Relaxed structures: Rh2As

In Rh2As, every Rh atom was replaced by Ni, Cu or Au. Each began in the structure of Rh2As, and the atoms and the lattice relaxed within its symmetry.

Rh2As (Fm-3m), relaxed in GAM (VASP):
{"group": "Fm-3m", "cell": {"a": 5.726}, "sites": [["As", "4a", 0, 0, 0], ["Rh", "8c", 0.25, 0.25, 0.25]]}

Rh2As (Fm-3m), relaxed in AM05 (Quantum ESPRESSO):
{"group": "Fm-3m", "cell": {"a": 5.67}, "sites": [["As", "4a", 0, 0, 0], ["Rh", "8c", 0.25, 0.25, 0.25]]}

Rh2As (Fm-3m), relaxed in r2SCAN+SOC (our DFT code):
{"group": "Fm-3m", "cell": {"a": 5.692}, "sites": [["As", "4a", 0, 0, 0], ["Rh", "8c", 0.25, 0.25, 0.25]]}

Ni2As (Fm-3m), relaxed in GAM (VASP):
{"group": "Fm-3m", "cell": {"a": 5.46}, "sites": [["As", "4a", 0, 0, 0], ["Ni", "8c", 0.25, 0.25, 0.25]]}

Ni2As (Fm-3m), relaxed in AM05 (Quantum ESPRESSO):
{"group": "Fm-3m", "cell": {"a": 5.401}, "sites": [["As", "4a", 0, 0, 0], ["Ni", "8c", 0.25, 0.25, 0.25]]}

Ni2As (Fm-3m), relaxed in HSE12 (our DFT code):
{"group": "Fm-3m", "cell": {"a": 5.385}, "sites": [["As", "4a", 0, 0, 0], ["Ni", "8c", 0.25, 0.25, 0.25]]}

Cu2As (Fm-3m), relaxed in PBEsol (our DFT code):
{"group": "Fm-3m", "cell": {"a": 5.622}, "sites": [["As", "4a", 0, 0, 0], ["Cu", "8c", 0.25, 0.25, 0.25]]}

Cu2As (Fm-3m), relaxed in GAM (VASP):
{"group": "Fm-3m", "cell": {"a": 5.807}, "sites": [["As", "4a", 0, 0, 0], ["Cu", "8c", 0.25, 0.25, 0.25]]}

Cu2As (Fm-3m), relaxed in AM05 (Quantum ESPRESSO):
{"group": "Fm-3m", "cell": {"a": 5.619}, "sites": [["As", "4a", 0, 0, 0], ["Cu", "8c", 0.25, 0.25, 0.25]]}

Cu2As (Fm-3m), relaxed in r2SCAN+SOC (our DFT code):
{"group": "Fm-3m", "cell": {"a": 5.66}, "sites": [["As", "4a", 0, 0, 0], ["Cu", "8c", 0.25, 0.25, 0.25]]}

Cu2As (Fm-3m), relaxed in HSE06 (our DFT code):
{"group": "Fm-3m", "cell": {"a": 5.701}, "sites": [["As", "4a", 0, 0, 0], ["Cu", "8c", 0.25, 0.25, 0.25]]}

Cu2As (Fm-3m), relaxed in HSE12 (our DFT code):
{"group": "Fm-3m", "cell": {"a": 5.698}, "sites": [["As", "4a", 0, 0, 0], ["Cu", "8c", 0.25, 0.25, 0.25]]}

Au2As (Fm-3m), relaxed in GAM (VASP):
{"group": "Fm-3m", "cell": {"a": 6.418}, "sites": [["As", "4a", 0, 0, 0], ["Au", "8c", 0.25, 0.25, 0.25]]}

Au2As (Fm-3m), relaxed in AM05 (Quantum ESPRESSO):
{"group": "Fm-3m", "cell": {"a": 6.187}, "sites": [["As", "4a", 0, 0, 0], ["Au", "8c", 0.25, 0.25, 0.25]]}

Au2As (Fm-3m), relaxed in HSE12 (our DFT code):
{"group": "Fm-3m", "cell": {"a": 6.228}, "sites": [["As", "4a", 0, 0, 0], ["Au", "8c", 0.25, 0.25, 0.25]]}

Cu2As (Fm-3m), held on the lattice of Rh2As, relaxed in GAM (VASP):
{"group": "Fm-3m", "cell": {"a": 5.726}, "sites": [["As", "4a", 0, 0, 0], ["Cu", "8c", 0.25, 0.25, 0.25]]}
